Cubic HfCuZn2 from first principles

HfCuZn2 was derived from HfPdZn2 (F-43m) by replacing Pd by Cu.

Structure relaxed by r2SCAN in our DFT code. Relaxed separately: the hybrid HSE06 (our DFT code).

Computing times, on virtual CPUs of a shared AMD EPYC server
Method | k-points | One run
r2SCAN (our DFT code) | 11×11×11 | 34 s on 1 CPU
rSCAN (VASP) | 11×11×11 | not given
TM (VASP) | 11×11×11 | not given
HSE06 (our DFT code) | 9×9×9 | 32 s on 6 CPUs
HSE12 (our DFT code) | 9×9×9 | 32 s on 6 CPUs
One run is the wall time to compute the 4-atom cell from scratch, at fixed geometry with those k-points, plus any analysis of its bands, orbitals and charges, which differs between methods.

The plasma energy is the unscreened one, from the bands' slopes on the Fermi surface, which was sampled on a fine grid of its own, and not on the k-mesh. It is not the plasmon's energy, which is shifted by transitions between bands. Among metals that have been measured, Drude fits to optical data mostly come within 10% of such values for simple and noble metals. They are up to about 40% lower for transition metals and their compounds, and lower still for strongly correlated ones. Spin-orbit coupling can matter with Hf: in tests on metals with 5d elements, it lowered the plasma energy by 5% typically and 17% at most. The resistivity is only the part that phonons cause in a perfect, ordered crystal, by the Boltzmann equation with harmonic phonons and no thermal expansion. In tests, half of 74 compounds measured 1.1 to 2 times r2SCAN's value, or 1.2 to 2.1 times PBEsol's, in part from their defects. A quarter measured more, carbides often several times as much, and a few about a third less than was computed. Spin-orbit coupling is left out, and can matter with Hf: in tests with Ta, W, Re, Ir and Pt, leaving it out put the resistivity 4 to 36% low. HSE06 tends to make a metal's bands too wide and its moments too large, so a GGA is often nearer to measurement.

The crystal is cubic (F-43m). Its primitive cell in POSCAR format:
HfCuZn2
1.0
0 3.1005 3.1005
3.1005 0 3.1005
3.1005 3.1005 0
Zn Cu Hf
2 1 1
Direct
0.5 0.5 0.5
0.25 0.25 0.25
0.75 0.75 0.75
0 0 0

Formation energy (eV/atom): r2SCAN gives −0.174, HSE06 gives −0.145
Volume per atom (Å³): r2SCAN gives 14.90, HSE06 gives 15.36
Resistivity from phonons at 300 K (mean over directions), in μΩ cm: r2SCAN gives 16.7
Drude plasma energy (mean over directions), in eV: r2SCAN gives 5.75

It has no band gap in r2SCAN. It has none in HSE06 or HSE12 either.

At 0 K, r2SCAN finds no imaginary vibration in a supercell of 256 atoms.